Relaxed structures: Co5PtAl6

In Co5PtAl6, every Pt atom was replaced by Pd or Ag. Each began in the structure of Co5PtAl6, and the atoms and the lattice relaxed within its symmetry.

Co5AgAl6 (Cmmm), spin-polarized, relaxed in r2SCAN (VASP):
{"group": "Cmmm", "cell": {"a": 4.085, "b": 12.266, "c": 5.829}, "sites": [["Ag", "2d", 0, 0, 0.5], ["Al", "4l", 0, 0.5, 0.2291], ["Al", "8n", 0, 0.1743, 0.2399], ["Co", "2a", 0, 0, 0], ["Co", "4i", 0, 0.3355, 0], ["Co", "4j", 0, 0.3354, 0.5]]}
